Relaxed structures: Sn7ZnO8

One point defect at a time was put into Sn7ZnO8: Sn vacancy (site 1 of 5); Sn vacancy (site 5 of 5). The perfect cell has 32 atoms. Its lattice was held, and the atoms relaxed.

A neutral Sn vacancy (site 1 of 5) in Sn7ZnO8 (Amm2), 32-atom cell, relaxed in r2SCAN+D3(BJ):
{"group": "Imm2", "cell": {"a": 7.574, "b": 7.594, "c": 19.099}, "sites": [["O", "4c", 0.2282, 0, 0.7478], ["O", "4c", 0.2379, 0.5, 0.755], ["O", "4c", 0.2402, 0.5, 0.5002], ["O", "4c", 0.2448, 0, 0.5034], ["O", "4d", 0, 0.2198, 0.24], ["O", "4d", 0, 0.248, 0.5051], ["O", "4d", 0, 0.2491, 0.9996], ["O", "4d", 0, 0.2561, 0.7579], ["Sn", "2a", 0, 0, 0.3056], ["Sn", "2a", 0, 0, 0.5652], ["Sn", "2a", 0, 0, 0.8104], ["Sn", "2b", 0, 0.5, 0.5641], ["Sn", "2b", 0, 0.5, 0.8144], ["Sn", "8e", 0.2448, 0.2472, 0.4427], ["Sn", "8e", 0.2473, 0.2446, 0.696], ["Zn", "2a", 0, 0, 0.0265], ["Zn", "2b", 0, 0.5, 0.0295]]}

A neutral Sn vacancy (site 1 of 5) in Sn7ZnO8 (Amm2), 32-atom cell, relaxed in rVV10:
{"group": "Imm2", "cell": {"a": 7.744, "b": 7.809, "c": 19.624}, "sites": [["O", "4c", 0.2281, 0.5, 0.7472], ["O", "4c", 0.2373, 0, 0.7542], ["O", "4c", 0.24, 0, 0.5002], ["O", "4c", 0.248, 0.5, 0.5041], ["O", "4d", 0, 0.2442, 0.7582], ["O", "4d", 0, 0.2529, 0.0006], ["O", "4d", 0, 0.2538, 0.5057], ["O", "4d", 0, 0.2804, 0.2395], ["Sn", "2a", 0, 0, 0.5636], ["Sn", "2a", 0, 0, 0.8129], ["Sn", "2b", 0, 0.5, 0.304], ["Sn", "2b", 0, 0.5, 0.565], ["Sn", "2b", 0, 0.5, 0.8092], ["Sn", "8e", 0.2445, 0.2525, 0.4436], ["Sn", "8e", 0.2477, 0.2561, 0.696], ["Zn", "2a", 0, 0, 0.0295], ["Zn", "2b", 0, 0.5, 0.0264]]}

A neutral Sn vacancy (site 1 of 5) in Sn7ZnO8 (Amm2), 32-atom cell, relaxed in r2SCAN+rVV10:
{"group": "Imm2", "cell": {"a": 7.574, "b": 7.585, "c": 19.011}, "sites": [["O", "4c", 0.2286, 0, 0.748], ["O", "4c", 0.238, 0.5, 0.755], ["O", "4c", 0.2403, 0.5, 0.5001], ["O", "4c", 0.2447, 0, 0.5034], ["O", "4d", 0, 0.22, 0.2402], ["O", "4d", 0, 0.2481, 0.5049], ["O", "4d", 0, 0.2493, 0.9997], ["O", "4d", 0, 0.2561, 0.7577], ["Sn", "2a", 0, 0, 0.3061], ["Sn", "2a", 0, 0, 0.5653], ["Sn", "2a", 0, 0, 0.8108], ["Sn", "2b", 0, 0.5, 0.5643], ["Sn", "2b", 0, 0.5, 0.8146], ["Sn", "8e", 0.245, 0.2472, 0.4424], ["Sn", "8e", 0.2475, 0.2445, 0.6957], ["Zn", "2a", 0, 0, 0.0269], ["Zn", "2b", 0, 0.5, 0.0301]]}

A neutral Sn vacancy (site 5 of 5) in Sn7ZnO8 (Amm2), 32-atom cell, relaxed in r2SCAN+D3(BJ):
{"group": "Imm2", "cell": {"a": 7.574, "b": 7.594, "c": 19.099}, "sites": [["O", "4c", 0.243, 0.5, 0.9923], ["O", "4c", 0.2468, 0, 0.2533], ["O", "4c", 0.2469, 0.5, 0.255], ["O", "4c", 0.2483, 0.5, 0.5054], ["O", "4d", 0, 0.2431, 0.9886], ["O", "4d", 0, 0.2487, 0.7513], ["O", "4d", 0, 0.2505, 0.2576], ["O", "4d", 0, 0.2677, 0.5029], ["Sn", "2a", 0, 0, 0.3164], ["Sn", "2a", 0, 0, 0.8147], ["Sn", "2b", 0, 0.5, 0.3181], ["Sn", "2b", 0, 0.5, 0.5611], ["Sn", "2b", 0, 0.5, 0.8128], ["Sn", "8e", 0.2332, 0.2463, 0.4457], ["Sn", "8e", 0.2465, 0.251, 0.1939], ["Zn", "2a", 0, 0, 0.0238], ["Zn", "2b", 0, 0.5, 0.0175]]}

A neutral Sn vacancy (site 5 of 5) in Sn7ZnO8 (Amm2), 32-atom cell, relaxed in rVV10:
{"group": "Imm2", "cell": {"a": 7.744, "b": 7.809, "c": 19.624}, "sites": [["O", "4c", 0.2407, 0.5, 0.9949], ["O", "4c", 0.2471, 0, 0.2509], ["O", "4c", 0.2473, 0.5, 0.2525], ["O", "4c", 0.2489, 0.5, 0.5088], ["O", "4d", 0, 0.2416, 0.9915], ["O", "4d", 0, 0.2487, 0.7505], ["O", "4d", 0, 0.2512, 0.2545], ["O", "4d", 0, 0.2678, 0.5057], ["Sn", "2a", 0, 0, 0.3125], ["Sn", "2a", 0, 0, 0.8124], ["Sn", "2b", 0, 0.5, 0.314], ["Sn", "2b", 0, 0.5, 0.5611], ["Sn", "2b", 0, 0.5, 0.8108], ["Sn", "8e", 0.2339, 0.2453, 0.4481], ["Sn", "8e", 0.2482, 0.2513, 0.1922], ["Zn", "2a", 0, 0, 0.0253], ["Zn", "2b", 0, 0.5, 0.0196]]}

A neutral Sn vacancy (site 5 of 5) in Sn7ZnO8 (Amm2), 32-atom cell, relaxed in r2SCAN+rVV10:
{"group": "Imm2", "cell": {"a": 7.574, "b": 7.585, "c": 19.011}, "sites": [["O", "4c", 0.2432, 0.5, 0.993], ["O", "4c", 0.2468, 0, 0.2531], ["O", "4c", 0.247, 0.5, 0.2548], ["O", "4c", 0.2484, 0.5, 0.5055], ["O", "4d", 0, 0.2432, 0.9889], ["O", "4d", 0, 0.2487, 0.7509], ["O", "4d", 0, 0.2504, 0.2573], ["O", "4d", 0, 0.2675, 0.503], ["Sn", "2a", 0, 0, 0.3164], ["Sn", "2a", 0, 0, 0.8147], ["Sn", "2b", 0, 0.5, 0.3182], ["Sn", "2b", 0, 0.5, 0.5617], ["Sn", "2b", 0, 0.5, 0.8128], ["Sn", "8e", 0.2335, 0.2461, 0.4458], ["Sn", "8e", 0.2465, 0.251, 0.1932], ["Zn", "2a", 0, 0, 0.0245], ["Zn", "2b", 0, 0.5, 0.0187]]}
